Relaxed structures: TaWSe2Te2

Hydrostatic pressure was applied to TaWSe2Te2. The atoms and the lattice relaxed at each pressure.

TaWSe2Te2 (P-6m2), at 2 GPa, relaxed in rev-vdW-DF2 (VASP):
{"group": "P-6m2", "cell": {"a": 3.46, "c": 13.079}, "sites": [["Se", "2h", "1/3", "2/3", 0.3723], ["Ta", "1f", "2/3", "1/3", 0.5], ["Te", "2i", "2/3", "1/3", 0.1413], ["W", "1c", "1/3", "2/3", 0]]}

TaWSe2Te2 (P-6m2), at 4 GPa, relaxed in rev-vdW-DF2 (VASP):
{"group": "P-6m2", "cell": {"a": 3.435, "c": 12.854}, "sites": [["Se", "2h", "1/3", "2/3", 0.37], ["Ta", "1f", "2/3", "1/3", 0.5], ["Te", "2i", "2/3", "1/3", 0.144], ["W", "1c", "1/3", "2/3", 0]]}

TaWSe2Te2 (P-6m2), at 6 GPa, relaxed in rev-vdW-DF2 (VASP):
{"group": "P-6m2", "cell": {"a": 3.41, "c": 12.707}, "sites": [["Se", "2h", "1/3", "2/3", 0.3683], ["Ta", "1f", "2/3", "1/3", 0.5], ["Te", "2i", "2/3", "1/3", 0.146], ["W", "1c", "1/3", "2/3", 0]]}
